Relaxed structures: Sn8Ge2S9Se

One point defect at a time was put into Sn8Ge2S9Se: Se-on-S antisite (site 2 of 9); Sn-on-S antisite (site 5 of 9); Sn-on-Ge antisite (next to 5 S and 1 Se). The perfect cell has 40 atoms. Its lattice was held, and the atoms relaxed.

A neutral Se-on-S antisite (site 2 of 9) in Sn8Ge2S9Se (P1), 40-atom cell, relaxed in PBEsol:
40
Lattice="0.0018 8.0277 0.0093 0.4797 4.0058 -6.9704 -16.4641 -2.0106 0.0183" pbc="T T T"
Ge 0.447 4.013 -6.773
Ge 0.418 8.029 -6.785
S -11.175 5.994 -6.658
Se -11.16 10.013 -6.641
Sn -6.082 6.017 -6.24
Sn -6.096 10.029 -6.239
S -1.118 6.007 -5.917
S -1.114 10.024 -5.911
Sn -12.936 4.051 -5.486
Sn -12.942 8.003 -5.476
S -7.84 3.991 -5.272
S -7.831 8.005 -5.268
Sn -2.84 4.009 -4.821
Sn -2.834 8.027 -4.813
S -14.724 1.977 -4.592
S -14.771 5.995 -4.585
Sn -9.566 2.007 -4.121
Sn -9.595 6.02 -4.141
S -4.603 1.993 -3.85
S -4.583 6.008 -3.84
Ge 0.153 2.063 -3.471
Ge 0.147 6.066 -3.459
S -11.315 3.995 -3.155
S -11.32 8.012 -3.149
Sn -6.32 4.018 -2.756
Sn -6.318 8.017 -2.751
S -1.337 3.996 -2.525
S -1.339 8.006 -2.522
Sn -13.137 6.026 -2.102
Sn -13.083 2.01 -2.037
S -8.047 1.992 -1.765
S -8.115 6.004 -1.767
Sn -3.064 2.015 -1.351
Sn -3.061 6.038 -1.347
Se -14.945 -0.008 -1.054
Se -14.944 4.003 -1.05
Sn -9.808 0.037 -0.679
Sn -9.803 3.981 -0.677
S -4.818 -0.018 -0.416
S -4.824 3.995 -0.412

A neutral Sn-on-S antisite (site 5 of 9) in Sn8Ge2S9Se (P1), 40-atom cell, relaxed in PBEsol:
40
Lattice="0.0018 8.0277 0.0093 0.4797 4.0058 -6.9704 -16.4641 -2.0106 0.0183" pbc="T T T"
Ge 0.45 4.133 -6.759
Ge 0.44 7.864 -6.752
S -11.106 6.033 -6.666
S -11.132 9.963 -6.652
Sn -6.134 10.032 -6.254
Sn -6.149 6.01 -6.244
S -1.06 6.004 -5.906
Sn -1.037 10.023 -5.94
Sn -12.889 4 -5.534
Sn -12.899 8.062 -5.519
S -7.839 4.019 -5.278
S -7.825 8.004 -5.272
Sn -2.887 3.992 -4.779
Sn -2.851 8.037 -4.764
S -14.62 2.072 -4.576
S -14.658 5.878 -4.565
Sn -9.612 1.993 -4.179
Sn -9.615 6.021 -4.178
S -4.615 1.998 -3.817
S -4.719 5.977 -3.819
Ge -16.204 4.089 -3.455
Ge 0.008 2.025 -3.353
S -11.257 4.001 -3.179
S -11.264 8.046 -3.172
Sn -6.373 4.025 -2.767
Sn -6.385 8.011 -2.765
S -1.356 3.939 -2.477
S -1.308 8.063 -2.476
Sn -13.09 2.022 -2.079
Sn -13.08 5.999 -2.082
S -8.127 1.967 -1.759
S -8.107 6.013 -1.759
Sn -3.212 6.047 -1.36
Sn -3.112 2.037 -1.349
Se -14.77 0.005 -1.095
Se -14.854 4.022 -1.072
Sn -9.858 0.012 -0.69
Sn -9.871 4.005 -0.683
S -4.87 -0.016 -0.416
S -4.861 4.023 -0.412

A neutral Sn-on-Ge antisite (next to 5 S and 1 Se) in Sn8Ge2S9Se (P1), 40-atom cell, relaxed in PBEsol:
40
Lattice="0.0018 8.0277 0.0093 0.4797 4.0058 -6.9704 -16.4641 -2.0106 0.0183" pbc="T T T"
Ge 0.462 4.024 -6.792
Ge 0.463 8.021 -6.794
S -11.129 6.011 -6.664
S -11.138 10.017 -6.658
Sn -6.102 6.014 -6.253
Sn -6.113 10.03 -6.231
S -1.155 10.023 -5.98
S -1.124 6.005 -5.912
Sn -12.851 4.011 -5.495
Sn -12.87 8.028 -5.513
S -7.859 3.983 -5.263
S -7.85 8.03 -5.246
Sn -2.868 4.023 -4.836
Sn -2.87 8.009 -4.83
S -14.656 2.025 -4.627
S -14.662 5.98 -4.62
Sn -9.578 2.001 -4.151
Sn -9.579 6.023 -4.138
S -4.607 1.995 -3.852
S -4.627 6.012 -3.866
Sn 0.198 2.007 -3.502
Ge 0.119 6.026 -3.431
S -11.297 4.007 -3.12
S -11.322 8.007 -3.148
Sn -6.351 4.007 -2.759
Sn -6.348 8.03 -2.756
S -1.401 4.107 -2.492
S -1.399 7.92 -2.49
Sn -13.045 2.019 -2.038
Sn -13.043 6.01 -2.038
S -8.116 1.999 -1.775
S -8.101 6.013 -1.767
Sn -3.102 6.019 -1.368
Sn -3.11 2.01 -1.333
Se -14.875 -0.007 -0.968
Se -14.931 4.003 -1.046
Sn -9.84 0.002 -0.669
Sn -9.839 4.015 -0.661
S -4.863 0.034 -0.396
S -4.865 3.967 -0.396
